Relaxed structures: Cu2HgSiSe2Te2

In Cu2HgSiSe2Te2, one Te atom in 8 was replaced by S, Br or Sb. All runs used one cell of 32 atoms, in which the atoms and the lattice relaxed.

Cu2HgSiSe2Te2 (C2), relaxed in PBEsol:
{"group": "C2", "cell": {"a": 12.608, "b": 5.924, "c": 5.901, "beta": 116.8}, "sites": [["Cu", "4c", 0.2499, 0.4937, 0.7223], ["Hg", "2a", 0, 0.501, 0], ["Se", "4c", 0.1312, 0.2325, 0.3999], ["Si", "2b", 0, 0.0287, 0.5], ["Te", "4c", 0.1402, 0.7791, 0.8622]]}

Cu2HgSiSe2Te2 (C2), relaxed in HSE06:
{"group": "C2", "cell": {"a": 12.811, "b": 5.964, "c": 5.945, "beta": 116.45}, "sites": [["Cu", "4c", 0.2498, 0.4947, 0.7218], ["Hg", "2a", 0, 0.5021, 0], ["Se", "4c", 0.1263, 0.23, 0.3988], ["Si", "2b", 0, 0.0259, 0.5], ["Te", "4c", 0.1369, 0.7813, 0.8578]]}

S substituting for Te in Cu2HgSiSe2Te2 (C2), 1 in 8, relaxed in r2SCAN:
32
Lattice="2.6587 -5.9316 -5.2801 -2.6804 -5.9276 5.2646 -12.6206 -0.0232 0.0259" pbc="T T T"
Cu -7.577 -5.956 -3.794
Se -9.464 -4.573 -3.176
Se -3.054 -7.523 -3.124
Si -4.947 -8.727 -2.627
Si 1.28 -5.792 -2.63
Si -4.896 -2.937 -2.472
Se -6.854 -7.52 -2.098
Se -0.616 -4.574 -2.093
Cu -8.741 -3.036 -1.464
Cu -8.691 -8.94 -1.4
Cu -2.691 -5.749 -1.428
S -4.308 -4.216 -0.822
Te -4.186 -10.215 -0.731
Te -10.5 -7.264 -0.697
Te -10.496 -1.32 -0.711
Hg -0.091 -8.857 -0.092
Hg -12.601 -3.004 0.044
Hg -6.301 -5.982 0.056
Te -2.177 -7.157 0.682
Te -8.394 -4.283 0.75
Te -2.133 -1.327 0.716
Te -8.417 -10.226 0.817
Cu -3.988 -3.082 1.156
Cu -3.854 -8.931 1.457
Cu -10.138 -6.007 1.515
Se -5.723 -7.59 2.194
Se -12.008 -4.596 2.176
Si -13.958 -5.776 2.641
Se -3.246 -4.513 3.033
Se -9.492 -7.615 3.213
Cu -5.03 -5.933 3.808
Hg -8.986 -5.943 5.27

S substituting for Te in Cu2HgSiSe2Te2 (C2), 1 in 8, relaxed in PBEsol:
32
Lattice="2.6408 -5.8799 -5.2348 -2.6628 -5.881 5.225 -12.5232 -0.0236 0.0324" pbc="T T T"
Hg -3.614 -5.892 -5.216
Cu -7.526 -5.921 -3.743
Se -9.373 -4.526 -3.154
Se -3.004 -7.451 -3.099
Si -4.92 -8.645 -2.601
Si 1.264 -5.74 -2.601
Si -4.858 -2.901 -2.452
Se -6.828 -7.443 -2.052
Se -0.64 -4.521 -2.06
Cu -8.617 -8.879 -1.381
Cu -2.664 -5.711 -1.421
Cu -8.673 -3.029 -1.446
S -4.25 -4.193 -0.793
Te -4.142 -10.142 -0.717
Te -10.407 -7.219 -0.672
Te -10.4 -1.322 -0.688
Hg -0.093 -8.786 -0.082
Hg -6.197 -5.872 0.039
Hg -12.503 -2.981 0.061
Te -2.178 -7.106 0.672
Te -8.348 -4.266 0.747
Te -2.13 -1.317 0.693
Te -8.376 -10.154 0.814
Cu -3.956 -3.058 1.154
Cu -3.83 -8.868 1.45
Cu -10.064 -5.977 1.52
Se -5.664 -7.513 2.153
Se -11.888 -4.553 2.159
Si -13.852 -5.724 2.633
Se -3.247 -4.457 3.013
Se -9.45 -7.548 3.211
Cu -4.989 -5.892 3.758

S substituting for Te in Cu2HgSiSe2Te2 (C2), 1 in 8, relaxed in HSE06:
32
Lattice="2.6566 -5.9317 -5.2842 -2.6757 -5.9204 5.2618 -12.7245 -0.0201 -0.035" pbc="T T T"
Cu -7.655 -5.946 -3.84
Se -3.114 -7.526 -3.156
Se -9.583 -4.571 -3.247
Si -4.992 -8.737 -2.658
Si 1.281 -5.796 -2.639
Si -4.955 -2.941 -2.51
Se -6.884 -7.523 -2.134
Se -0.592 -4.571 -2.089
Cu -8.772 -8.932 -1.459
Cu -2.711 -5.741 -1.451
Cu -8.815 -3.026 -1.525
S -4.386 -4.217 -0.865
Te -4.238 -10.208 -0.764
Te -10.605 -7.249 -0.77
Te -10.596 -1.307 -0.781
Hg -0.078 -8.85 -0.092
Hg -6.401 -6.008 0.028
Hg -12.698 -2.986 -0.021
Hg -6.354 -0.022 -0.01
Te -2.165 -7.15 0.679
Te -8.444 -4.266 0.72
Te -2.129 -1.323 0.721
Te -8.459 -10.212 0.78
Cu -4.013 -3.084 1.145
Cu -3.876 -8.919 1.446
Cu -10.222 -5.997 1.469
Se -12.133 -4.586 2.099
Se -5.786 -7.583 2.159
Si -1.335 -5.755 2.606
Se -3.219 -4.507 3.043
Se -9.522 -7.601 3.183
Cu -5.045 -5.921 3.791

Br substituting for Te in Cu2HgSiSe2Te2 (C2), 1 in 8, relaxed in r2SCAN:
32
Lattice="2.7167 -6.0697 -5.4441 -2.7003 -6.0327 5.4113 -12.529 0.0175 0.1638" pbc="T T T"
Cu -7.461 -6.056 -3.884
Se -3.041 -7.622 -3.241
Se -9.293 -4.645 -3.129
Si -4.881 -8.915 -2.681
Si -11.155 -5.896 -2.556
Se -6.79 -7.717 -2.235
Se -0.498 -4.646 -2.186
Cu -2.093 -6.282 -1.536
Cu -8.632 -9.091 -1.395
Cu -8.651 -3.048 -1.42
Br -4.343 -4.226 -0.901
Te -4.117 -10.367 -0.736
Te -10.387 -1.301 -0.651
Te -10.382 -7.354 -0.624
Hg -0.037 -9.011 -0.017
Hg -6.665 -6.424 0.115
Hg -12.483 -3.024 0.178
Te -8.356 -10.381 0.833
Te -2.175 -7.298 0.77
Te -8.33 -4.279 0.831
Te -2.09 -1.338 0.798
Cu -3.857 -9.118 1.495
Cu -10.085 -6.026 1.58
Cu -3.76 -2.796 2.014
Se -5.66 -7.733 2.346
Se -11.95 -4.635 2.336
Si -7.588 -8.898 2.745
Si -13.859 -5.838 2.856
Se -9.477 -7.681 3.279
Se -3.243 -4.682 3.298
Cu -5.116 -6.069 4.007
Hg -8.974 -6.005 5.386

Br substituting for Te in Cu2HgSiSe2Te2 (C2), 1 in 8, relaxed in PBEsol:
32
Lattice="2.6801 -6.0023 -5.3945 -2.673 -5.9685 5.3605 -12.4216 0.0079 0.1422" pbc="T T T"
Cu -7.422 -5.998 -3.859
Se -3 -7.504 -3.194
Se -9.217 -4.588 -3.135
Si -4.848 -8.809 -2.667
Si -11.088 -5.842 -2.544
Se -6.766 -7.607 -2.211
Se -0.535 -4.56 -2.164
Cu -2.278 -6.022 -1.499
Cu -8.558 -9.001 -1.41
Cu -8.578 -3.04 -1.435
Br -4.244 -4.271 -0.918
Te -4.083 -10.268 -0.728
Te -10.289 -7.294 -0.618
Te -10.282 -1.311 -0.647
Hg -0.045 -8.925 -0.035
Hg -6.61 -6.381 0.141
Hg -12.371 -3.02 0.157
Te -2.151 -7.207 0.72
Te -8.301 -10.298 0.779
Te -8.27 -4.247 0.798
Te -2.075 -1.341 0.774
Cu -3.793 -9.008 1.461
Cu -9.982 -5.993 1.569
Cu -3.733 -2.772 1.987
Se -5.574 -7.649 2.307
Se -11.808 -4.589 2.29
Si -7.511 -8.83 2.688
Si -13.731 -5.791 2.806
Se -9.405 -7.616 3.256
Se -3.236 -4.63 3.272
Cu -5.068 -6.017 3.96
Hg -8.878 -5.974 5.338

Br substituting for Te in Cu2HgSiSe2Te2 (C2), 1 in 8, relaxed in HSE06:
32
Lattice="2.7147 -6.0532 -5.4232 -2.7043 -6.0592 5.4354 -12.6465 0.0107 0.1075" pbc="T T T"
Cu -7.537 -6.064 -3.888
Se -3.105 -7.636 -3.252
Se -9.417 -4.661 -3.163
Si -4.924 -8.922 -2.659
Si -11.279 -5.9 -2.593
Se -6.831 -7.719 -2.206
Se -0.49 -4.65 -2.151
Cu -2.093 -6.324 -1.52
Cu -8.723 -3.044 -1.46
Cu -8.724 -9.103 -1.426
Br -4.415 -4.188 -0.961
Te -4.164 -10.378 -0.739
Te -10.514 -7.364 -0.673
Te -10.5 -1.3 -0.713
Hg -6.765 -6.396 0.115
Hg -12.592 -3.002 0.145
Hg -12.647 -9.02 0.184
Te -8.442 -10.386 0.831
Te -2.171 -7.332 0.813
Te -8.426 -4.27 0.831
Te -2.106 -1.335 0.799
Cu -3.892 -9.153 1.532
Cu -10.192 -6.049 1.562
Cu -3.782 -2.824 2.018
Se -5.759 -7.748 2.291
Se -12.1 -4.656 2.273
Si -7.676 -8.905 2.723
Si -13.985 -5.867 2.826
Se -9.534 -7.684 3.288
Se -3.224 -4.698 3.345
Cu -5.139 -6.105 3.986
Hg -9.03 -6.007 5.409

Sb substituting for Te in Cu2HgSiSe2Te2 (C2), 1 in 8, relaxed in r2SCAN:
32
Lattice="2.6714 -5.9271 -5.2855 -2.7007 -5.962 5.3097 -12.7788 -0.0314 -0.0145" pbc="T T T"
Cu -7.639 -6.008 -3.818
Se -3.201 -7.531 -3.201
Se -9.509 -4.601 -3.157
Si -11.434 -5.795 -2.663
Si -5.112 -8.761 -2.646
Se -7.002 -7.558 -2.089
Se -0.591 -4.582 -2.133
Cu -8.856 -8.978 -1.457
Cu -2.439 -6.024 -1.476
Cu -8.833 -3.031 -1.439
Te -4.27 -10.22 -0.732
Te -10.655 -7.281 -0.745
Sb -4.102 -4.262 -0.685
Te -10.65 -1.35 -0.743
Hg -6.226 -5.774 -0.061
Hg -12.774 -8.944 0.026
Hg -0.025 -2.967 -0.003
Te -2.17 -1.317 0.738
Te -8.574 -10.251 0.76
Te -2.172 -7.292 0.762
Te -8.561 -4.338 0.753
Cu -4.014 -8.943 1.497
Cu -10.363 -6.016 1.476
Cu -3.97 -2.989 1.53
Se -5.889 -7.536 2.084
Se -12.241 -4.618 2.122
Si -7.726 -8.808 2.698
Si -1.367 -5.8 2.666
Se -9.681 -7.601 3.164
Se -3.289 -4.607 3.202
Cu -5.178 -6.023 3.817
Hg -9.117 -5.929 5.214

Sb substituting for Te in Cu2HgSiSe2Te2 (C2), 1 in 8, relaxed in PBEsol:
32
Lattice="2.6465 -5.8701 -5.2429 -2.6737 -5.9038 5.2669 -12.678 -0.0291 -0.0259" pbc="T T T"
Cu -7.582 -5.953 -3.796
Se -3.156 -7.438 -3.191
Se -9.405 -4.54 -3.152
Si -11.345 -5.727 -2.657
Si -5.069 -8.67 -2.63
Se -6.97 -7.467 -2.069
Se -0.62 -4.526 -2.107
Cu -8.787 -8.894 -1.46
Cu -2.41 -5.983 -1.463
Cu -8.76 -3.004 -1.445
Te -4.218 -10.126 -0.72
Te -10.56 -7.212 -0.742
Sb -4.05 -4.222 -0.662
Te -10.553 -1.344 -0.737
Hg -6.189 -5.728 -0.077
Hg -12.672 -8.858 0.012
Hg -0.032 -2.937 -0.007
Te -8.513 -10.155 0.734
Te -2.167 -7.232 0.747
Te -8.499 -4.301 0.725
Te -2.174 -1.315 0.724
Cu -3.986 -8.865 1.489
Cu -10.283 -5.96 1.456
Cu -3.939 -2.964 1.545
Se -5.819 -7.447 2.045
Se -12.115 -4.552 2.081
Si -1.349 -5.739 2.643
Si -7.658 -8.723 2.675
Se -9.619 -7.512 3.136
Se -3.286 -4.557 3.191
Cu -5.135 -5.978 3.78
Hg -9.035 -5.874 5.169

Sb substituting for Te in Cu2HgSiSe2Te2 (C2), 1 in 8, relaxed in HSE06:
32
Lattice="2.6723 -5.9159 -5.2911 -2.6955 -5.9595 5.3283 -12.8542 -0.0247 -0.058" pbc="T T T"
Cu -7.694 -5.997 -3.854
Se -3.259 -7.51 -3.235
Se -9.611 -4.594 -3.216
Si -5.146 -8.747 -2.664
Si -11.51 -5.798 -2.707
Se -7.009 -7.531 -2.099
Se -0.568 -4.582 -2.127
Cu -8.897 -8.953 -1.485
Cu -2.433 -6.03 -1.485
Cu -8.885 -3.02 -1.482
Te -4.308 -10.195 -0.758
Te -10.734 -7.26 -0.79
Te -10.736 -1.338 -0.802
Sb -4.15 -4.258 -0.707
Hg -12.845 -8.925 -0.001
Hg -6.276 -5.773 -0.042
Hg -0.024 -2.971 -0.002
Te -8.594 -4.313 0.739
Te -2.167 -1.322 0.739
Te -8.603 -10.23 0.753
Te -2.164 -7.275 0.78
Cu -4.031 -8.938 1.507
Cu -10.415 -6.001 1.459
Cu -3.987 -2.978 1.555
Se -5.938 -7.533 2.072
Se -12.332 -4.604 2.081
Si -7.759 -8.805 2.688
Si -1.359 -5.799 2.679
Se -9.692 -7.592 3.16
Se -3.26 -4.602 3.226
Cu -5.191 -6.017 3.816
Hg -9.157 -5.913 5.194
